Sr2Au6In (Fm-3m)

This crystal was modelled from Sr2Au6Sn (Fm-3m) by replacing Sn by In.

How was it computed?
VASP relaxed the cell in r2SCAN, with PBE PAW potentials (Sr_sv, In_d, Au), a 500 eV cutoff, Gaussian smearing of 0.1 eV. A copy was also relaxed with PBEsol (VASP) and the machine-learned potential PET-MAD-S 1.6.

Computing times, on virtual CPUs of a shared Intel Xeon server
Method | k-points | One run
r2SCAN (VASP) | 5×5×5 | not given
r2SCAN (GPAW) | 5×5×5 | 1.9 min on 6 CPUs
PBEsol (VASP) | 5×5×5 | not given
TPSS (VASP) | 5×5×5 | not given
MS1 (VASP) | 5×5×5 | not given
PET-MAD-S 1.6 | n/a | under 1 s on 1 CPU
One run is the wall time to compute the 9-atom cell from scratch, at fixed geometry with those k-points, plus any analysis of its bands, orbitals and charges, which differs between methods.

A machine-learned potential finds that this structure, once disturbed, distorts and gains at least 34 meV per atom. The density of states is a broadened average over interpolated bands, and can be 20% or more from the value at the Fermi level itself.

Where are the atoms?
data_Sr2Au6In
_symmetry_space_group_name_H-M 'Fm-3m'
_symmetry_Int_Tables_number 225
_cell_length_a 9.514
_cell_length_b 9.514
_cell_length_c 9.514
_cell_angle_alpha 90
_cell_angle_beta 90
_cell_angle_gamma 90
loop_
_atom_site_label
_atom_site_fract_x
_atom_site_fract_y
_atom_site_fract_z
Sr1 0.25 0.25 0.25
In1 0 0 0
Au1 0 0 0.2857

What is known of its stability?
At 0 K, PET-MAD-S 1.6 finds a vibration that is very soft or unstable.

What does the calculation predict?
Formation energy (eV/atom): r2SCAN gives −0.584, PBEsol gives −0.474, PET-MAD-S 1.6 gives −0.586
Volume per atom (Å³): r2SCAN gives 23.92, PBEsol gives 23.12, PET-MAD-S 1.6 gives 23.89
Bulk modulus (GPa): PET-MAD-S 1.6 gives 70
Density of states at E_F (states/eV per atom): r2SCAN gives 0.22, PBEsol gives 0.25

It has no band gap in r2SCAN. With 7×7×7 k-points in place of 5×5×5, r2SCAN gives a density of states at E_F of 0.26 states/eV per atom.